Computed properties of AgLu2Ge2 (P4/mbm)

This crystal was modelled from MgY2Ge2 (P4/mbm) by replacing Mg by Ag, then replacing Y by Lu.

VASP relaxed the cell in PBE, with PBE PAW potentials (Ge_d, Ag, Lu), a 500 eV cutoff, Gaussian smearing of 0.1 eV. A copy was also relaxed with the machine-learned potential PET-OMat-S and PBEsol (GPAW).

Computing times, on virtual CPUs of a shared server
Method | k-points | One run
PBE (VASP) | 4×4×7 | not given
PBEsol (GPAW) | 4×4×7 | 3.3 min on 4 CPUs
r2SCAN (VASP) | 4×4×7 | not given
PET-OMat-S | n/a | under 1 s on 1 CPU
One run is the wall time to compute the 10-atom cell from scratch, at fixed geometry with those k-points, plus any analysis of its bands, orbitals and charges, which differs between methods.

The density of states is a broadened average over interpolated bands, and can be 20% or more from the value at the Fermi level itself.

{"space_group": "P4/mbm (No. 127)", "abc_angstrom": [7.043, 7.043, 4.184], "angles": [90, 90, 90], "sites": [["Ag", "2a", 0, 0, 0], ["Ge", "4g", 0.1281, 0.3719, 0], ["Lu", "4h", 0.3254, 0.1746, 0.5]]}

Property | Method and value
Formation energy (eV/atom) | PBE gives −0.638, PET-OMat-S gives −0.659, PBEsol gives −0.702
Volume per atom (Å³) | PBE gives 20.75, PET-OMat-S gives 20.68, PBEsol gives 19.75
Bulk modulus (GPa) | PET-OMat-S gives 83
Density of states at E_F (states/eV per atom) | PBE gives 0.45, PBEsol gives 0.44
Shear modulus (GPa) | PET-OMat-S gives 54
Debye temperature from elasticity (K) | PET-OMat-S gives 283
Highest phonon at Γ (cm⁻¹) | PET-OMat-S gives 235

It has no band gap in PBE.

At 0 K, local-orbital PBEsol in the program CP2K finds no imaginary vibration at the zone centre, though PET-OMat-S finds it unstable, with imaginary vibration in a supercell of 20 atoms (down to 43i cm⁻¹).